Crystal record: AgAlF6 (R-3)

AgAlF6 was modelled from CuAlF6 (R-3) by replacing Cu by Ag.

How was it computed?
We optimised the atoms and lattice with plane-wave r2SCAN in our DFT code, keeping the symmetry. For comparison we relaxed it with the hybrid HSE06 (our DFT code), PBEsol (our DFT code) and the machine-learned potential SevenNet-0.

Computing times, on virtual CPUs of a shared AMD EPYC server
Method | k-points | One run
r2SCAN (our DFT code) | 9×9×9 | 42 s on 1 CPU
PBEsol (our DFT code) | 9×9×9 | 36 s on 1 CPU
r2SCAN+D3(BJ)-ATM (our DFT code) | 9×9×9 | 90 s on 1 CPU
HSE06 (our DFT code) | 9×9×9 | 38 s on 8 CPUs
SevenNet-0 | n/a | under 1 s on 1 CPU
One run is the wall time to compute the 8-atom cell from scratch, at fixed geometry with those k-points, plus any analysis of its bands, orbitals and charges, which differs between methods.

HSE06 tends to make a metal's bands too wide and its moments too large, so a GGA is often nearer to measurement. The density of states is a broadened average over interpolated bands, and can be 20% or more from the value at the Fermi level itself. A review of the runs doubts the band gap and density of states from r2SCAN (our DFT code), PBEsol (our DFT code), SOGGA11 (VASP), PBEsol (SIESTA), r2SCAN+D3(BJ)-ATM (our DFT code) and HSE06 (our DFT code), as a missing or small moment may come from starting with too little spin, or none. A review of the runs doubts the highest phonon at Γ from HSE06 (our DFT code), as the result may have an error that comes from the set-up or the analysis.

What does the calculation predict?
Property | r2SCAN | HSE06 | PBEsol | SevenNet-0
Formation energy (eV/atom) | −2.368 | −2.087 | −2.152 | −2.152
Volume per atom (Å³) | 11.80 | 12.63 | 12.06 | 13.30
Bulk modulus (GPa) | n/a | n/a | n/a | 32
Density of states at E_F (states/eV per atom) | 1.31 | 0.90 | 1.31 | n/a
Highest phonon at Γ (cm⁻¹) | 572 | 660 | 555 | 566

It has no band gap in r2SCAN, and the states at the Fermi level are mainly F p and Ag d. It has none in HSE06 either. SOGGA11 in the program VASP disagrees on the volume per atom, giving 14.82 Å³. The hybrid HISS in our DFT code has no result, as its electronic state failed the program's own checks.

What is known of its stability?
At 0 K, r2SCAN finds it unstable, with imaginary vibration at the zone centre (down to 160i cm⁻¹), though local-orbital PBEsol in the program SIESTA finds no imaginary vibration at the zone centre.

Where are the atoms?
The crystal is trigonal (R-3). Its primitive cell in extended XYZ format, in Å:
8
Lattice="2.4589 1.4196 4.5091 -2.4589 1.4196 4.5091 0 -2.8393 4.5091" pbc="T T T"
F -0.712 -1.301 5.73
F 0.712 1.301 7.797
F -0.77 1.267 5.73
F 0.77 -1.267 7.797
F 1.483 0.033 5.73
F -1.483 -0.033 7.797
Al 0 0 6.764
Ag 0 0 0